Relaxed structures: Ge

In pure Ge, one Ge atom in 48 was replaced by Cu, Au or Pb. All runs used one cell of 48 atoms, in which the atoms and the lattice relaxed.

Ge (P63/mmc), relaxed in HSEsol:
{"group": "P6_3/mmc", "cell": {"a": 3.968, "c": 6.552}, "sites": [["Ge", "4f", "1/3", "2/3", 0.5629]]}

Cu substituting for Ge in Ge (P63/mmc), 1 in 48, relaxed in r2SCAN:
{"group": "R3", "cell": {"a": 13.78, "c": 19.851}, "sites": [["Cu", "3a", 0, 0, 0.8574], ["Ge", "3a", 0, 0, 0.1886], ["Ge", "3a", 0, 0, 0.3127], ["Ge", "3a", 0, 0, 0.5209], ["Ge", "3a", 0, 0, 0.6447], ["Ge", "3a", 0, 0, 0.9734], ["Ge", "9b", 0, 0.1568, 0.8114], ["Ge", "9b", 0.0003, 0.6675, 0.8124], ["Ge", "9b", 0.0007, 0.1681, 0.4785], ["Ge", "9b", 0.0007, 0.6667, 0.6878], ["Ge", "9b", 0.0008, 0.1682, 0.688], ["Ge", "9b", 0.0023, 0.5006, 0.6457], ["Ge", "9b", 0.0048, 0.5016, 0.5213], ["Ge", "9b", 0.1637, 0.0004, 0.0225], ["Ge", "9b", 0.1656, 0.498, 0.8129], ["Ge", "9b", 0.166, 0.4989, 0.0209], ["Ge", "9b", 0.1664, 0.833, 0.1882], ["Ge", "9b", 0.1664, 0.8326, 0.3123], ["Ge", "9b", 0.1673, 0.3352, 0.6451], ["Ge", "9b", 0.1681, 0.3375, 0.5206]]}

Cu substituting for Ge in Ge (P63/mmc), 1 in 48, relaxed in PBEsol:
{"group": "R3", "cell": {"a": 13.774, "c": 19.831}, "sites": [["Cu", "3a", 0, 0, 0.1904], ["Ge", "3a", 0, 0, 0.3061], ["Ge", "3a", 0, 0, 0.522], ["Ge", "3a", 0, 0, 0.6461], ["Ge", "3a", 0, 0, 0.8543], ["Ge", "3a", 0, 0, 0.9782], ["Ge", "9b", 0.0003, 0.6677, 0.1458], ["Ge", "9b", 0.0006, 0.168, 0.8118], ["Ge", "9b", 0.0009, 0.6668, 0.0211], ["Ge", "9b", 0.0009, 0.1683, 0.0215], ["Ge", "9b", 0.0025, 0.5007, 0.9789], ["Ge", "9b", 0.0051, 0.5014, 0.8545], ["Ge", "9b", 0.1558, 0, 0.1451], ["Ge", "9b", 0.1635, 0.0004, 0.3559], ["Ge", "9b", 0.1656, 0.4979, 0.1463], ["Ge", "9b", 0.166, 0.4988, 0.3542], ["Ge", "9b", 0.1662, 0.8328, 0.5216], ["Ge", "9b", 0.1664, 0.8325, 0.6457], ["Ge", "9b", 0.1673, 0.3352, 0.9782], ["Ge", "9b", 0.1679, 0.3376, 0.8538]]}

Cu substituting for Ge in Ge (P63/mmc), 1 in 48, relaxed in HSE06:
{"group": "R3", "cell": {"a": 13.815, "c": 19.923}, "sites": [["Cu", "3a", 0, 0, 0.1915], ["Ge", "3a", 0, 0, 0.3078], ["Ge", "3a", 0, 0, 0.5222], ["Ge", "3a", 0, 0, 0.6462], ["Ge", "3a", 0, 0, 0.8537], ["Ge", "3a", 0, 0, 0.9775], ["Ge", "9b", 0.0003, 0.1573, 0.1438], ["Ge", "9b", 0.0004, 0.6662, 0.8122], ["Ge", "9b", 0.0008, 0.6669, 0.0211], ["Ge", "9b", 0.001, 0.1686, 0.8117], ["Ge", "9b", 0.001, 0.1683, 0.0206], ["Ge", "9b", 0.0026, 0.5007, 0.9793], ["Ge", "9b", 0.0051, 0.5019, 0.855], ["Ge", "9b", 0.1636, 0.0004, 0.3565], ["Ge", "9b", 0.1656, 0.4976, 0.1467], ["Ge", "9b", 0.1659, 0.4988, 0.3542], ["Ge", "9b", 0.1663, 0.8325, 0.6455], ["Ge", "9b", 0.1666, 0.833, 0.5215], ["Ge", "9b", 0.1675, 0.3358, 0.9783], ["Ge", "9b", 0.1686, 0.3381, 0.8539]]}

Au substituting for Ge in Ge (P63/mmc), 1 in 48, relaxed in r2SCAN:
{"group": "R3", "cell": {"a": 13.807, "c": 19.934}, "sites": [["Au", "3a", 0, 0, 0.1927], ["Ge", "3a", 0, 0, 0.3145], ["Ge", "3a", 0, 0, 0.522], ["Ge", "3a", 0, 0, 0.6459], ["Ge", "3a", 0, 0, 0.8542], ["Ge", "3a", 0, 0, 0.978], ["Ge", "9b", 0.0002, 0.666, 0.812], ["Ge", "9b", 0.0002, 0.5008, 0.3118], ["Ge", "9b", 0.0003, 0.1637, 0.142], ["Ge", "9b", 0.0004, 0.1676, 0.8117], ["Ge", "9b", 0.0009, 0.6672, 0.0209], ["Ge", "9b", 0.001, 0.1693, 0.0192], ["Ge", "9b", 0.0025, 0.5009, 0.9795], ["Ge", "9b", 0.0039, 0.5017, 0.8554], ["Ge", "9b", 0.1651, 0.4975, 0.1473], ["Ge", "9b", 0.1656, 0.0004, 0.3575], ["Ge", "9b", 0.1662, 0.8326, 0.5215], ["Ge", "9b", 0.1663, 0.499, 0.3542], ["Ge", "9b", 0.1679, 0.3362, 0.9777], ["Ge", "9b", 0.1682, 0.3366, 0.8535]]}

Au substituting for Ge in Ge (P63/mmc), 1 in 48, relaxed in PBEsol:
{"group": "R3", "cell": {"a": 13.799, "c": 19.914}, "sites": [["Au", "3a", 0, 0, 0.859], ["Ge", "3a", 0, 0, 0.1886], ["Ge", "3a", 0, 0, 0.3126], ["Ge", "3a", 0, 0, 0.521], ["Ge", "3a", 0, 0, 0.6449], ["Ge", "3a", 0, 0, 0.9806], ["Ge", "9b", 0.0002, 0.6659, 0.4787], ["Ge", "9b", 0.0002, 0.163, 0.8088], ["Ge", "9b", 0.0003, 0.5009, 0.9785], ["Ge", "9b", 0.0003, 0.1675, 0.4784], ["Ge", "9b", 0.001, 0.6672, 0.6876], ["Ge", "9b", 0.0011, 0.1695, 0.686], ["Ge", "9b", 0.0027, 0.501, 0.6462], ["Ge", "9b", 0.0043, 0.5017, 0.5221], ["Ge", "9b", 0.1651, 0.4973, 0.8141], ["Ge", "9b", 0.1656, 0.0005, 0.0243], ["Ge", "9b", 0.1662, 0.8325, 0.1882], ["Ge", "9b", 0.1663, 0.4989, 0.0209], ["Ge", "9b", 0.168, 0.3362, 0.6441], ["Ge", "9b", 0.1681, 0.3367, 0.52]]}

Au substituting for Ge in Ge (P63/mmc), 1 in 48, relaxed in HSE06:
{"group": "R3", "cell": {"a": 13.822, "c": 20.028}, "sites": [["Au", "3a", 0, 0, 0.1946], ["Ge", "3a", 0, 0, 0.3157], ["Ge", "3a", 0, 0, 0.5225], ["Ge", "3a", 0, 0, 0.6461], ["Ge", "3a", 0, 0, 0.8532], ["Ge", "3a", 0, 0, 0.9767], ["Ge", "9b", 0.0003, 0.1626, 0.1402], ["Ge", "9b", 0.0004, 0.5012, 0.3116], ["Ge", "9b", 0.0008, 0.1687, 0.8114], ["Ge", "9b", 0.001, 0.6676, 0.145], ["Ge", "9b", 0.0012, 0.6674, 0.0211], ["Ge", "9b", 0.0013, 0.1692, 0.018], ["Ge", "9b", 0.0036, 0.5014, 0.98], ["Ge", "9b", 0.006, 0.5031, 0.8562], ["Ge", "9b", 0.1651, 0.4961, 0.148], ["Ge", "9b", 0.1657, 0.0009, 0.3588], ["Ge", "9b", 0.166, 0.4985, 0.3542], ["Ge", "9b", 0.1663, 0.8329, 0.5217], ["Ge", "9b", 0.1683, 0.3372, 0.9774], ["Ge", "9b", 0.1687, 0.8307, 0.8535]]}

Pb substituting for Ge in Ge (P63/mmc), 1 in 48, relaxed in r2SCAN:
{"group": "R3", "cell": {"a": 13.908, "c": 19.869}, "sites": [["Ge", "3a", 0, 0, 0.3213], ["Ge", "3a", 0, 0, 0.521], ["Ge", "3a", 0, 0, 0.6455], ["Ge", "3a", 0, 0, 0.8553], ["Ge", "3a", 0, 0, 0.9803], ["Ge", "9b", 0.0002, 0.6662, 0.6873], ["Ge", "9b", 0.0003, 0.666, 0.812], ["Ge", "9b", 0.0003, 0.1792, 0.1423], ["Ge", "9b", 0.0004, 0.1691, 0.019], ["Ge", "9b", 0.0004, 0.5003, 0.9796], ["Ge", "9b", 0.0009, 0.5008, 0.3119], ["Ge", "9b", 0.0014, 0.1669, 0.4804], ["Ge", "9b", 0.0033, 0.5014, 0.52], ["Ge", "9b", 0.1653, 0.4986, 0.0231], ["Ge", "9b", 0.1658, 0.0017, 0.8126], ["Ge", "9b", 0.1658, 0.8323, 0.5209], ["Ge", "9b", 0.1665, 0.0003, 0.6877], ["Ge", "9b", 0.1673, 0.8327, 0.9778], ["Ge", "9b", 0.1678, 0.3365, 0.1883], ["Pb", "3a", 0, 0, 0.1878]]}

Pb substituting for Ge in Ge (P63/mmc), 1 in 48, relaxed in PBEsol:
{"group": "R3", "cell": {"a": 13.925, "c": 19.881}, "sites": [["Ge", "3a", 0, 0, 0.1876], ["Ge", "3a", 0, 0, 0.3121], ["Ge", "3a", 0, 0, 0.5221], ["Ge", "3a", 0, 0, 0.647], ["Ge", "3a", 0, 0, 0.9882], ["Ge", "9b", 0.0002, 0.6663, 0.354], ["Ge", "9b", 0.0003, 0.666, 0.4786], ["Ge", "9b", 0.0004, 0.5003, 0.6464], ["Ge", "9b", 0.0004, 0.1793, 0.8089], ["Ge", "9b", 0.0004, 0.1691, 0.6855], ["Ge", "9b", 0.0009, 0.5009, 0.9785], ["Ge", "9b", 0.0013, 0.167, 0.1471], ["Ge", "9b", 0.0032, 0.5015, 0.1866], ["Ge", "9b", 0.1651, 0.4983, 0.6898], ["Ge", "9b", 0.1658, 0.8323, 0.1876], ["Ge", "9b", 0.1658, 0.0017, 0.4792], ["Ge", "9b", 0.1665, 0.0003, 0.3545], ["Ge", "9b", 0.1672, 0.8325, 0.6444], ["Ge", "9b", 0.1679, 0.3364, 0.8552], ["Pb", "3a", 0, 0, 0.8545]]}

Pb substituting for Ge in Ge (P63/mmc), 1 in 48, relaxed in HSEsol:
{"group": "R3", "cell": {"a": 13.806, "c": 19.743}, "sites": [["Ge", "3a", 0, 0, 0.1876], ["Ge", "3a", 0, 0, 0.3122], ["Ge", "3a", 0, 0, 0.5219], ["Ge", "3a", 0, 0, 0.6469], ["Ge", "3a", 0, 0, 0.9876], ["Ge", "9b", 0.0001, 0.6662, 0.354], ["Ge", "9b", 0.0003, 0.666, 0.4786], ["Ge", "9b", 0.0003, 0.1787, 0.8091], ["Ge", "9b", 0.0004, 0.1689, 0.6857], ["Ge", "9b", 0.0004, 0.5002, 0.6463], ["Ge", "9b", 0.0008, 0.5008, 0.9785], ["Ge", "9b", 0.0014, 0.1669, 0.1471], ["Ge", "9b", 0.0032, 0.5014, 0.1867], ["Ge", "9b", 0.1653, 0.4985, 0.6897], ["Ge", "9b", 0.1658, 0.0017, 0.4792], ["Ge", "9b", 0.1658, 0.8323, 0.1876], ["Ge", "9b", 0.1665, 0.0003, 0.3544], ["Ge", "9b", 0.1673, 0.8327, 0.6445], ["Ge", "9b", 0.1678, 0.3364, 0.855], ["Pb", "3a", 0, 0, 0.8545]]}

Pb substituting for Ge in Ge (P63/mmc), 1 in 48, relaxed in HSE06:
{"group": "R3", "cell": {"a": 13.927, "c": 19.93}, "sites": [["Ge", "3a", 0, 0, 0.321], ["Ge", "3a", 0, 0, 0.5209], ["Ge", "3a", 0, 0, 0.6454], ["Ge", "3a", 0, 0, 0.8552], ["Ge", "3a", 0, 0, 0.9802], ["Ge", "9b", 0.0001, 0.6662, 0.6874], ["Ge", "9b", 0.0003, 0.1786, 0.1425], ["Ge", "9b", 0.0003, 0.666, 0.812], ["Ge", "9b", 0.0003, 0.1689, 0.0191], ["Ge", "9b", 0.0004, 0.5002, 0.9796], ["Ge", "9b", 0.0008, 0.5008, 0.3118], ["Ge", "9b", 0.0014, 0.1669, 0.4804], ["Ge", "9b", 0.0032, 0.5014, 0.52], ["Ge", "9b", 0.1653, 0.4985, 0.0231], ["Ge", "9b", 0.1658, 0.0017, 0.8126], ["Ge", "9b", 0.1658, 0.8323, 0.5209], ["Ge", "9b", 0.1665, 0.0003, 0.6878], ["Ge", "9b", 0.1672, 0.8327, 0.9778], ["Ge", "9b", 0.1678, 0.3364, 0.1883], ["Pb", "3a", 0, 0, 0.1879]]}
